Computed properties of ZrHf3O8 (P2/m)

This crystal was derived from ZrTi3O8 (P2/m; itself made from TiO2 by substitution) by replacing Ti by Hf.

The geometry is from PBEsol (VASP, 520 eV cutoff) under symmetry constraints. Single-point runs followed with r2SCAN (VASP). Values from the machine-learned potential SevenNet-0 follow a separate relaxation.

Computing times, on virtual CPUs of a shared server
Method | k-points | One run
PBEsol (VASP) | 7×11×4 | 2.5 min on 4 CPUs
r2SCAN (VASP) | 7×11×4 | 3.5 min on 12 CPUs
SevenNet-0 | n/a | under 1 s on 1 CPU
One run is the wall time to compute the 12-atom cell from scratch, at fixed geometry with those k-points, plus any analysis of its bands, orbitals and charges, which differs between methods.

The crystal is monoclinic, P2/m (No. 10), with a = 4.822 Å, b = 3.209 Å, c = 9.645 Å, β = 90.1°. Its sites are O 2n (0.694, 1/2, 0.097), 2m (0.195, 0, 0.152), 2n (0.303, 1/2, 0.402), 2m (0.193, 0, 0.655); Hf 1d (1/2, 0, 0), 2n (0.000, 1/2, 0.249); Zr 1g (1/2, 0, 1/2). Hf has 6 O at 2.07 to 2.08 Å; Zr has 6 O at 2.09 to 2.10 Å.

Property | Method and value
Band gap (eV) | PBEsol gives 3.73, r2SCAN gives 4.33
Formation energy (eV/atom) | PBEsol gives −3.597, SevenNet-0 gives −3.510
Volume per atom (Å³) | PBEsol gives 12.44, SevenNet-0 gives 12.87
Bulk modulus (GPa) | SevenNet-0 gives 192
Harmonic-mean electron mass (m_e) | PBEsol gives 0.885
Harmonic-mean hole mass (m_e) | PBEsol gives 1.94, r2SCAN gives 1.89

In PBEsol the gap is direct; the valence edge is mainly O p; the conduction edge is mainly Zr d and Hf d.

At 0 K, SevenNet-0 finds no imaginary vibration in a supercell of 48 atoms.